Ti8AlSb2 (C2/m)

The starting structure is a calculated one from the Alexandria database (agm003526571).

We optimised the atoms and lattice with plane-wave PBEsol in our DFT code, keeping the symmetry. We then ran the hybrid HSE06 (our DFT code) and r2SCAN (VASP) on the result. For comparison we relaxed it with the machine-learned potential PET-MAD-S 1.6.

Computing times, on virtual CPUs of a shared Intel Xeon server
Method | k-points | One run
PBEsol (our DFT code) | 8×5×8 | 1.7 min on 2 CPUs
r2SCAN (VASP) | 8×5×8 | not given
MS-PBEl (VASP) | 8×5×8 | not given
HISS (our DFT code) | 8×5×8 | 2.2 min on 12 CPUs
HSE06 (our DFT code) | 8×5×8 | 1.9 min on 12 CPUs
PET-MAD-S 1.6 | n/a | under 1 s on 1 CPU
One run is the wall time to compute the 11-atom cell from scratch, at fixed geometry with those k-points, plus any analysis of its bands, orbitals and charges, which differs between methods.

HSE06 tends to make a metal's bands too wide and its moments too large, so a GGA is often nearer to measurement. The density of states is a broadened average over interpolated bands, and can be 20% or more from the value at the Fermi level itself.

{"space_group": "C2/m (No. 12)", "abc_angstrom": [14.48, 4.121, 6.897], "angles": [90, 112.82, 90], "sites": [["Al", "2a", 0, 0, 0], ["Ti", "4i", 0.084, 0, 0.4383], ["Ti", "4i", 0.8254, 0, 0.0901], ["Ti", "4i", 0.6441, 0, 0.2021], ["Ti", "4i", 0.4611, 0, 0.235], ["Sb", "4i", 0.2916, 0, 0.3434]]}

Property | Method and value
Formation energy (eV/atom) | PBEsol gives −0.339, PET-MAD-S 1.6 gives −0.363
Volume per atom (Å³) | PBEsol gives 17.24, PET-MAD-S 1.6 gives 17.97
Bulk modulus (GPa) | PBEsol gives 113, PET-MAD-S 1.6 gives 94
Density of states within 0.4 eV of E_F (states/eV per atom) | PBEsol gives 1.10, HSE06 gives 0.72, r2SCAN gives 0.99
Shear modulus (GPa) | PBEsol gives 32, PET-MAD-S 1.6 gives 39
Debye temperature from elasticity (K) | PBEsol gives 308, PET-MAD-S 1.6 gives 341

It has no band gap in PBEsol, and the states at the Fermi level are mainly Ti d. It has none in HISS or HSE06 either.

At 0 K, PBEsol finds no imaginary vibration at the zone centre.